Cubic V3Mn3B from first principles

The starting structure is that of Nb3Co3C (Fd-3m), with Co replaced by Mn, C replaced by B, and Nb replaced by V.

Method
VASP relaxed the atoms and the lattice in PBE, with PBE PAW potentials (B, V_pv, Mn_pv), a 520 eV cutoff, Gaussian smearing of 0.1 eV and 4×4×4 k-points along the computed cell's own vectors. The spins are collinear and spin–orbit coupling is left out, so no moment has an orbital part. An atom's moment is the part within a sphere round it, so the atoms' moments needn't add up to the cell's. In a test, such moments on V to Ni lay typically 0.2 to 0.4 μB from measured ordered moments. In a test, a search of spin orders like the one below ended with antiparallel spins for three in four known antiferromagnets, and with parallel ones for seven in eight ferromagnets.

Computing times, on virtual CPUs of a shared Intel Xeon server
Method | k-points | Work | Runs | Total CPU time
PBE (VASP) | 4×4×4 | 1 cell of 28 atoms, relaxed | 4 | 3.5 h
A total includes any relaxation, mostly from another method's geometry, and further runs for band edges, spin states, other properties or references, whose cells and meshes can differ.

The PBE formation energy is against the pure elements, each relaxed by the same method, and has no fitted corrections. In a test on known compounds, such values lay typically 0.05 eV per atom from measured enthalpies, and over 0.18 in one case of ten. It doesn't show whether the crystal is stable against other compounds.

Structure
The crystal is cubic (Fd-3m). Its 28-atom cell in JSON:
{"lattice_angstrom": [[0.0, 5.4639, 5.4639], [5.4639, 0.0, 5.4639], [5.4639, 5.4639, 0.0]], "species": ["B", "B", "B", "B", "V", "V", "V", "V", "V", "V", "V", "V", "V", "V", "V", "V", "Mn", "Mn", "Mn", "Mn", "Mn", "Mn", "Mn", "Mn", "Mn", "Mn", "Mn", "Mn"], "fractional": [[0.125, 0.125, 0.125], [0.625, 0.125, 0.125], [0.125, 0.625, 0.125], [0.125, 0.125, 0.625], [0.1967, 0.8033, 0.1967], [0.4467, 0.0533, 0.0533], [0.0533, 0.4467, 0.4467], [0.4467, 0.0533, 0.4467], [0.0533, 0.0533, 0.4467], [0.4467, 0.4467, 0.0533], [0.1967, 0.1967, 0.8033], [0.8033, 0.1967, 0.1967], [0.1967, 0.8033, 0.8033], [0.8033, 0.8033, 0.1967], [0.0533, 0.4467, 0.0533], [0.8033, 0.1967, 0.8033], [0.625, 0.625, 0.625], [0.125, 0.625, 0.625], [0.625, 0.125, 0.625], [0.625, 0.625, 0.125], [0.8315, 0.8315, 0.8315], [0.7444, 0.4185, 0.4185], [0.4185, 0.7444, 0.4185], [0.4185, 0.4185, 0.7444], [0.8315, 0.5056, 0.8315], [0.8315, 0.8315, 0.5056], [0.5056, 0.8315, 0.8315], [0.4185, 0.4185, 0.4185]]}

Spin moments in μB, in the same order of atoms:
PBE: 0.02 0.02 0.02 0.02 −0.19 −0.19 −0.19 −0.19 −0.19 −0.19 −0.19 −0.19 −0.19 −0.19 −0.19 −0.19 0.27 0.27 0.27 0.27 1.15 1.15 1.15 1.15 1.15 1.15 1.15 1.15

Results
Property | Method and value
Net spin moment of the 28-atom cell | PBE gives 7.75 μB
Formation energy | PBE gives −0.146 eV/atom
Volume | PBE gives 11.65 Å³ per atom

In PBE the state given has antiparallel spins that don't cancel, and no gap or one of under 0.1 eV. Its spins started with sizes of 2.5 μB on V and 4 μB on Mn. The crystal was first relaxed from a start with parallel spins, and two other patterns of signs were then tried at that geometry. The first state is the one given. The nearest other had antiparallel spins that cancel, and lay 15 meV per atom of Mn above it. An order that wasn't tried may lie lower. The relaxation kept the symmetry of the atoms and their starting spins. Any distortions of under 0.02 Å were then averaged out.